Relaxed structures: AuPdSn2

Films of AuPdSn2 with (11-20) faces were cut to different thicknesses. Each has the bulk's composition, and bare surfaces. The in-plane lattice was held at the bulk's, and all atoms relaxed.

The (11-20) surface of AuPdSn2 (P-3m1), 4.2 Å film, relaxed in PBE (Quantum ESPRESSO):
8
Lattice="5.7076 0 0 0 7.3121 0 0 0 15.1143" pbc="T T F"
Sn 4.195 1.826 6.08
Sn 1.513 5.486 6.08
Au 0 0 7.56
Pd 2.854 0 7.559
Au 0 3.656 7.555
Pd 2.854 3.656 7.555
Sn 1.513 1.83 9.034
Sn 4.195 5.482 9.034

The (11-20) surface of AuPdSn2 (P-3m1), 6.3 Å film, relaxed in PBE (Quantum ESPRESSO):
12
Lattice="5.7076 0 0 0 7.3121 0 0 0 17.2286" pbc="T T F"
Sn 4.205 1.284 6.56
Pd 2.854 3.656 6.636
Sn 1.502 6.028 6.56
Au 0 3.656 6.713
Au 0 0 8.614
Pd 2.854 0 8.614
Sn 1.591 2.359 8.614
Sn 4.116 4.953 8.614
Au 0 3.656 10.515
Pd 2.854 3.656 10.592
Sn 4.205 1.284 10.668
Sn 1.502 6.028 10.668

The (11-20) surface of AuPdSn2 (P-3m1), 8.5 Å film, relaxed in PBE (Quantum ESPRESSO):
16
Lattice="5.7076 0 0 0 7.3121 0 0 0 19.3428" pbc="T T F"
Sn 4.247 1.266 6.489
Sn 1.461 6.046 6.489
Au 0 3.656 6.65
Pd 2.854 3.656 6.64
Pd 2.854 0 8.511
Au 0 0 8.613
Sn 1.558 2.416 8.635
Sn 4.15 4.896 8.635
Sn 4.15 1.24 10.708
Au 0 3.656 10.73
Sn 1.558 6.072 10.708
Pd 2.854 3.656 10.832
Au 0 0 12.693
Pd 2.854 0 12.702
Sn 1.461 2.39 12.853
Sn 4.247 4.922 12.853
